Relaxed structures: PbTiO3

Biaxial strain was applied to PbTiO3 in the (001) plane. Positive strain is tensile. The atoms and the rest of the lattice relaxed, so that the only stress is the imposed one.

PbTiO3 (P4mm), -1.2% biaxial strain in the (001) plane, relaxed in PBEsol (VASP):
{"group": "P4mm", "cell": {"a": 3.828, "c": 4.373}, "sites": [["O", "1b", 0.5, 0.5, 0.9907], ["O", "2c", 0, 0.5, 0.4916], ["Pb", "1a", 0, 0, 0.1284], ["Ti", "1b", 0.5, 0.5, 0.5878]]}

PbTiO3 (P4mm), -2.4% biaxial strain in the (001) plane, relaxed in PBEsol (VASP):
{"group": "P4mm", "cell": {"a": 3.782, "c": 4.555}, "sites": [["O", "1b", 0.5, 0.5, 0.9805], ["O", "2c", 0, 0.5, 0.4883], ["Pb", "1a", 0, 0, 0.138], ["Ti", "1b", 0.5, 0.5, 0.5951]]}

PbTiO3 (P4mm), -3.6% biaxial strain in the (001) plane, relaxed in PBEsol (VASP):
{"group": "P4mm", "cell": {"a": 3.735, "c": 4.707}, "sites": [["O", "1b", 0.5, 0.5, 0.9734], ["O", "2c", 0, 0.5, 0.4861], ["Pb", "1a", 0, 0, 0.1443], ["Ti", "1b", 0.5, 0.5, 0.6003]]}

PbTiO3 (P4mm), -3.6% biaxial strain in the (001) plane, other dimensions held, relaxed in PBEsol (VASP):
{"group": "P4mm", "cell": {"a": 3.735, "c": 4.193}, "sites": [["O", "1b", 0.5, 0.5, 0.0112], ["O", "2c", 0, 0.5, 0.4966], ["Pb", "1a", 0, 0, 0.1014], ["Ti", "1b", 0.5, 0.5, 0.5843]]}
